Computed properties of W3ReS4Se4 (P3m1)

This crystal was derived from W3MoS4Se4 (P3m1; itself made from WS2 by substitution) by replacing Mo by Re.

Method
Structure relaxed by PBE+D3(BJ) in the program GPAW.

Computing times, on virtual CPUs of a shared server
Method | k-points | One run
PBE+D3(BJ) (GPAW) | 12×12×1 | 1.9 min on 6 CPUs
r2SCAN+rVV10 (VASP) | 12×12×1 | not given
One run is the wall time to compute the 12-atom cell from scratch, at fixed geometry with those k-points, plus any analysis of its bands, orbitals and charges, which differs between methods.

A machine-learned potential finds that this structure, once disturbed, distorts and gains at least 12 meV per atom. The density of states is a broadened average over interpolated bands, and can be 20% or more from the value at the Fermi level itself. The formation energy's elemental references include the S8 molecule.

Properties
Property | PBE+D3(BJ)
Formation energy (eV/atom) | −0.626
Volume per atom (Å³) | 18.43
Density of states within 0.4 eV of E_F (states/eV per atom) | 0.23

It has no band gap in PBE+D3(BJ), and the states at the Fermi level are mainly Re d.

Structure
The crystal is trigonal (P3m1). Its primitive cell in extended XYZ format, in Å:
12
Lattice="1.6011 -2.7731 0 1.6011 2.7731 0 0 0 24.9037" pbc="T T T"
S 1.601 -0.924 7.826
S 1.601 -0.924 20.051
S 0 0 14.025
S 0 0 17.146
Se 0 0 1.443
Se 1.601 -0.924 11.092
Se 0 0 4.874
Se 1.601 -0.924 23.321
Re 0 0 9.303
W 1.601 -0.924 3.158
W 1.601 -0.924 15.586
W 0 0 21.597